Relaxed structures: HfZrNi8As4

Biaxial strain was applied to HfZrNi8As4 in the (100) plane. Positive strain is tensile. Indices refer to the conventional cell of the ordered crystal (Cmmm). On the tetragonal axes of the simpler crystal in which Zr and Hf aren't told apart, (100) is of the type {110}. The atoms and the rest of the lattice relaxed, so that the only stress is the imposed one.

HfZrNi8As4 (Cmmm), relaxed in PBEsol (VASP):
{"group": "Cmmm", "cell": {"a": 9.853, "b": 9.875, "c": 3.719}, "sites": [["As", "4h", 0.2159, 0.5, 0.5], ["As", "4i", 0, 0.2171, 0], ["Hf", "2b", 0, 0.5, 0], ["Ni", "8p", 0.2186, 0.127, 0], ["Ni", "8q", 0.1269, 0.2827, 0.5], ["Zr", "2d", 0, 0, 0.5]]}

HfZrNi8As4 (Cmmm), -2% biaxial strain in the (100) plane, relaxed in r2SCAN (VASP):
{"group": "Cmmm", "cell": {"a": 9.734, "b": 10.126, "c": 3.648}, "sites": [["As", "4g", 0.2163, 0, 0], ["As", "4j", 0, 0.2825, 0.5], ["Hf", "2b", 0, 0.5, 0], ["Ni", "8p", 0.1285, 0.2155, 0], ["Ni", "8q", 0.2148, 0.3742, 0.5], ["Zr", "2d", 0, 0, 0.5]]}

HfZrNi8As4 (Cmmm), -2% biaxial strain in the (100) plane, relaxed in PBEsol (VASP):
{"group": "Cmmm", "cell": {"a": 9.678, "b": 10.063, "c": 3.645}, "sites": [["As", "4g", 0.2156, 0, 0], ["As", "4j", 0, 0.2827, 0.5], ["Hf", "2b", 0, 0.5, 0], ["Ni", "8p", 0.1284, 0.2164, 0], ["Ni", "8q", 0.2161, 0.3742, 0.5], ["Zr", "2d", 0, 0, 0.5]]}

HfZrNi8As4 (Cmmm), -1% biaxial strain in the (100) plane, relaxed in r2SCAN (VASP):
{"group": "Cmmm", "cell": {"a": 9.834, "b": 10.011, "c": 3.686}, "sites": [["As", "4g", 0.2169, 0, 0], ["As", "4j", 0, 0.2833, 0.5], ["Hf", "2b", 0, 0.5, 0], ["Ni", "8p", 0.1278, 0.2166, 0], ["Ni", "8q", 0.2155, 0.3736, 0.5], ["Zr", "2d", 0, 0, 0.5]]}

HfZrNi8As4 (Cmmm), -1% biaxial strain in the (100) plane, relaxed in PBEsol (VASP):
{"group": "Cmmm", "cell": {"a": 9.776, "b": 9.953, "c": 3.682}, "sites": [["As", "4g", 0.2163, 0, 0], ["As", "4j", 0, 0.2834, 0.5], ["Hf", "2b", 0, 0.5, 0], ["Ni", "8p", 0.1277, 0.2176, 0], ["Ni", "8q", 0.2168, 0.3736, 0.5], ["Zr", "2d", 0, 0, 0.5]]}

HfZrNi8As4 (Cmmm), +1% biaxial strain in the (100) plane, relaxed in r2SCAN (VASP):
{"group": "Cmmm", "cell": {"a": 9.811, "b": 10.032, "c": 3.76}, "sites": [["As", "4h", 0.2154, 0.5, 0.5], ["As", "4i", 0, 0.2186, 0], ["Hf", "2b", 0, 0.5, 0], ["Ni", "8p", 0.2185, 0.1264, 0], ["Ni", "8q", 0.1273, 0.2834, 0.5], ["Zr", "2d", 0, 0, 0.5]]}

HfZrNi8As4 (Cmmm), +1% biaxial strain in the (100) plane, relaxed in PBEsol (VASP):
{"group": "Cmmm", "cell": {"a": 9.762, "b": 9.974, "c": 3.756}, "sites": [["As", "4h", 0.2154, 0.5, 0.5], ["As", "4i", 0, 0.2181, 0], ["Hf", "2b", 0, 0.5, 0], ["Ni", "8p", 0.2194, 0.1264, 0], ["Ni", "8q", 0.1273, 0.2823, 0.5], ["Zr", "2d", 0, 0, 0.5]]}

HfZrNi8As4 (Cmmm), +2% biaxial strain in the (100) plane, relaxed in r2SCAN (VASP):
{"group": "Cmmm", "cell": {"a": 9.725, "b": 10.132, "c": 3.797}, "sites": [["As", "4h", 0.2148, 0.5, 0.5], ["As", "4i", 0, 0.2197, 0], ["Hf", "2b", 0, 0.5, 0], ["Ni", "8p", 0.2192, 0.1258, 0], ["Ni", "8q", 0.1278, 0.2831, 0.5], ["Zr", "2d", 0, 0, 0.5]]}

HfZrNi8As4 (Cmmm), +2% biaxial strain in the (100) plane, relaxed in PBEsol (VASP):
{"group": "Cmmm", "cell": {"a": 9.679, "b": 10.073, "c": 3.793}, "sites": [["As", "4h", 0.2149, 0.5, 0.5], ["As", "4i", 0, 0.2193, 0], ["Hf", "2b", 0, 0.5, 0], ["Ni", "8p", 0.22, 0.1258, 0], ["Ni", "8q", 0.1277, 0.2822, 0.5], ["Zr", "2d", 0, 0, 0.5]]}

HfZrNi8As4 (Cmmm), +2% biaxial strain in the (100) plane, other dimensions held, relaxed in r2SCAN (VASP):
{"group": "Cmmm", "cell": {"a": 9.906, "b": 10.132, "c": 3.797}, "sites": [["As", "4h", 0.2158, 0.5, 0.5], ["As", "4i", 0, 0.2191, 0], ["Hf", "2b", 0, 0.5, 0], ["Ni", "8p", 0.2179, 0.1264, 0], ["Ni", "8q", 0.1273, 0.2841, 0.5], ["Zr", "2d", 0, 0, 0.5]]}

HfZrNi8As4 (Cmmm), +2% biaxial strain in the (100) plane, other dimensions held, relaxed in PBEsol (VASP):
{"group": "Cmmm", "cell": {"a": 9.853, "b": 10.073, "c": 3.793}, "sites": [["As", "4h", 0.2158, 0.5, 0.5], ["As", "4i", 0, 0.2187, 0], ["Hf", "2b", 0, 0.5, 0], ["Ni", "8p", 0.2189, 0.1263, 0], ["Ni", "8q", 0.1273, 0.2829, 0.5], ["Zr", "2d", 0, 0, 0.5]]}
